Monoclinic CsKSe3 from first principles

This crystal was built from RbKSe3 (Cm; itself made from K2S3 by substitution) by replacing Rb by Cs.

PBEsol: plane-wave DFT (GPAW), gave the structure
HSEsol: hybrid DFT (VASP), at the PBEsol geometry
PET-OMat-S+D3(BJ): machine-learned potential, relaxed for itself
r2SCAN: meta-GGA DFT (VASP), at the PBEsol geometry

Computing times, on virtual CPUs of a shared server
Method | k-points | One run
PBEsol (GPAW) | 4×4×3 | 2 min on 2 CPUs
r2SCAN (VASP) | 4×4×3 | not given
HSEsol (VASP) | 2×2×2 | not given
PET-OMat-S+D3(BJ) | n/a | under 1 s on 1 CPU
One run is the wall time to compute the 10-atom cell from scratch, at fixed geometry with those k-points, plus any analysis of its bands, orbitals and charges, which differs between methods.

In PBEsol, the valence edge lies off the points of symmetry and was only roughly located, which at times puts the hole mass 10% or more off.

data_CsKSe3
_symmetry_space_group_name_H-M 'Cm'
_symmetry_Int_Tables_number 8
_cell_length_a 11.165
_cell_length_b 7.594
_cell_length_c 7.733
_cell_angle_alpha 90
_cell_angle_beta 90.78
_cell_angle_gamma 90
loop_
_atom_site_label
_atom_site_fract_x
_atom_site_fract_y
_atom_site_fract_z
K1 0.4072 0 0.3364
K2 0.9057 0 0.6248
Se1 0.172 0.2545 0.4848
Se2 0.3353 0.2558 0.9925
Se3 0.789 0 0.1779
Se4 0.2124 0 0.6637
Cs1 0.5773 0 0.8429
Cs2 0.0938 0 0.1185

At 0 K, PET-OMat-S+D3(BJ) finds no imaginary vibration in a supercell of 80 atoms.

Property | Method and value
Band gap (eV) | PBEsol gives 0.63, HSEsol gives 1.42, r2SCAN gives 0.90
Formation energy (eV/atom) | PBEsol gives −0.799, PET-OMat-S+D3(BJ) gives −0.823
Volume per atom (Å³) | PBEsol gives 32.78, PET-OMat-S+D3(BJ) gives 33.74
Bulk modulus (GPa) | PET-OMat-S+D3(BJ) gives 15
Harmonic-mean electron mass (m_e) | PBEsol gives 0.485, r2SCAN gives 0.453
Harmonic-mean hole mass (m_e) | PBEsol gives 1.38, r2SCAN gives 1.55

In PBEsol the gap is indirect; the valence edge is mainly Se p; the conduction edge is mainly Se p.